Relaxed structures: NbMoCr2N2

Biaxial strain was applied to NbMoCr2N2 in the (001) plane. Positive strain is tensile. The atoms and the rest of the lattice relaxed, so that the only stress is the imposed one.

NbMoCr2N2 (P4mm), relaxed in PBEsol (GPAW):
{"group": "P4mm", "cell": {"a": 2.972, "c": 7.217}, "sites": [["Cr", "1a", 0, 0, 0.5923], ["Cr", "1b", 0.5, 0.5, 0.4135], ["Mo", "1b", 0.5, 0.5, 0.825], ["N", "1a", 0, 0, 0.8607], ["N", "1b", 0.5, 0.5, 0.1345], ["Nb", "1a", 0, 0, 0.1739]]}

NbMoCr2N2 (P4mm), -0.5% biaxial strain in the (001) plane, relaxed in r2SCAN (VASP):
{"group": "P4mm", "cell": {"a": 2.967, "c": 7.325}, "sites": [["Cr", "1a", 0, 0, 0.5917], ["Cr", "1b", 0.5, 0.5, 0.415], ["Mo", "1b", 0.5, 0.5, 0.8199], ["N", "1a", 0, 0, 0.8621], ["N", "1b", 0.5, 0.5, 0.1325], ["Nb", "1a", 0, 0, 0.1788]]}

NbMoCr2N2 (P4mm), -0.5% biaxial strain in the (001) plane, relaxed in PBEsol (GPAW):
{"group": "P4mm", "cell": {"a": 2.957, "c": 7.236}, "sites": [["Cr", "1a", 0, 0, 0.5925], ["Cr", "1b", 0.5, 0.5, 0.4134], ["Mo", "1b", 0.5, 0.5, 0.8245], ["N", "1a", 0, 0, 0.861], ["N", "1b", 0.5, 0.5, 0.1341], ["Nb", "1a", 0, 0, 0.1745]]}

NbMoCr2N2 (P4mm), -1% biaxial strain in the (001) plane, relaxed in r2SCAN (VASP):
{"group": "P4mm", "cell": {"a": 2.953, "c": 7.346}, "sites": [["Cr", "1a", 0, 0, 0.5919], ["Cr", "1b", 0.5, 0.5, 0.4149], ["Mo", "1b", 0.5, 0.5, 0.8193], ["N", "1a", 0, 0, 0.8624], ["N", "1b", 0.5, 0.5, 0.1321], ["Nb", "1a", 0, 0, 0.1794]]}

NbMoCr2N2 (P4mm), -1% biaxial strain in the (001) plane, relaxed in PBEsol (GPAW):
{"group": "P4mm", "cell": {"a": 2.942, "c": 7.254}, "sites": [["Cr", "1a", 0, 0, 0.5928], ["Cr", "1b", 0.5, 0.5, 0.4132], ["Mo", "1b", 0.5, 0.5, 0.8239], ["N", "1a", 0, 0, 0.8614], ["N", "1b", 0.5, 0.5, 0.1337], ["Nb", "1a", 0, 0, 0.1751]]}

NbMoCr2N2 (P4mm), -1.5% biaxial strain in the (001) plane, relaxed in r2SCAN (VASP):
{"group": "P4mm", "cell": {"a": 2.938, "c": 7.367}, "sites": [["Cr", "1a", 0, 0, 0.5921], ["Cr", "1b", 0.5, 0.5, 0.4149], ["Mo", "1b", 0.5, 0.5, 0.8186], ["N", "1a", 0, 0, 0.8627], ["N", "1b", 0.5, 0.5, 0.1316], ["Nb", "1a", 0, 0, 0.1801]]}

NbMoCr2N2 (P4mm), -1.5% biaxial strain in the (001) plane, relaxed in PBEsol (GPAW):
{"group": "P4mm", "cell": {"a": 2.927, "c": 7.273}, "sites": [["Cr", "1a", 0, 0, 0.593], ["Cr", "1b", 0.5, 0.5, 0.4131], ["Mo", "1b", 0.5, 0.5, 0.8234], ["N", "1a", 0, 0, 0.8617], ["N", "1b", 0.5, 0.5, 0.1332], ["Nb", "1a", 0, 0, 0.1756]]}

NbMoCr2N2 (P4mm), -1.5% biaxial strain in the (001) plane, other dimensions held, relaxed in r2SCAN (VASP):
{"group": "P4mm", "cell": {"a": 2.938, "c": 7.306}, "sites": [["Cr", "1a", 0, 0, 0.5917], ["Cr", "1b", 0.5, 0.5, 0.415], ["Mo", "1b", 0.5, 0.5, 0.8193], ["N", "1a", 0, 0, 0.8632], ["N", "1b", 0.5, 0.5, 0.1314], ["Nb", "1a", 0, 0, 0.1794]]}

NbMoCr2N2 (P4mm), -1.5% biaxial strain in the (001) plane, other dimensions held, relaxed in PBEsol (GPAW):
{"group": "P4mm", "cell": {"a": 2.927, "c": 7.217}, "sites": [["Cr", "1a", 0, 0, 0.5925], ["Cr", "1b", 0.5, 0.5, 0.4133], ["Mo", "1b", 0.5, 0.5, 0.8238], ["N", "1a", 0, 0, 0.862], ["N", "1b", 0.5, 0.5, 0.133], ["Nb", "1a", 0, 0, 0.1753]]}
